Computed properties of RuPd2Si6 (I4/mmm)

This crystal was derived from RuNi2Si6 (I4/mmm; itself made from NiSi2 by substitution) by replacing Ni by Pd.

How was it computed?
Structure relaxed by PBE in the program VASP. Relaxed separately: the machine-learned potential MACE-MPA-0.

Computing times, on virtual CPUs of a shared server
Method | k-points | One run
PBE (VASP) | 8×8×8 | not given
r2SCAN (GPAW) | 8×8×8 | 23 min on 8 CPUs
MACE-MPA-0 | n/a | under 1 s on 1 CPU
One run is the wall time to compute the 9-atom cell from scratch, at fixed geometry with those k-points, plus any analysis of its bands, orbitals and charges, which differs between methods.

The density of states is a broadened average over interpolated bands, and can be 20% or more from the value at the Fermi level itself.

Where are the atoms?
The crystal is tetragonal (I4/mmm). Its primitive cell in extended XYZ format, in Å:
9
Lattice="0 -4.0623 0 -4.0623 0 0 2.0312 -2.0312 -8.6422" pbc="T T T"
Si -2.031 -4.062 -4.321
Si -2.031 -4.062 -7.272
Si 0 -2.031 -7.272
Si -2.031 -4.062 -1.37
Si 0 -2.031 -1.37
Si 0 -2.031 -4.321
Pd 0 -4.062 -2.891
Pd -2.031 -2.031 -5.751
Ru -2.031 -2.031 0

What does the calculation predict?
Formation energy (eV/atom): PBE gives −0.260, MACE-MPA-0 gives −0.237
Volume per atom (Å³): PBE gives 15.85, MACE-MPA-0 gives 15.98
Bulk modulus (GPa): PBE gives 140
Density of states at E_F (states/eV per atom): PBE gives 0.29
Shear modulus (GPa): PBE gives 19
Debye temperature from elasticity (K): PBE gives 250
Highest phonon at Γ (cm⁻¹): PBE gives 337, MACE-MPA-0 gives 326

It has no band gap in PBE.

What is known of its stability?
At 0 K, PBE finds no imaginary vibration at the zone centre, though MACE-MPA-0 finds a vibration that is very soft or unstable.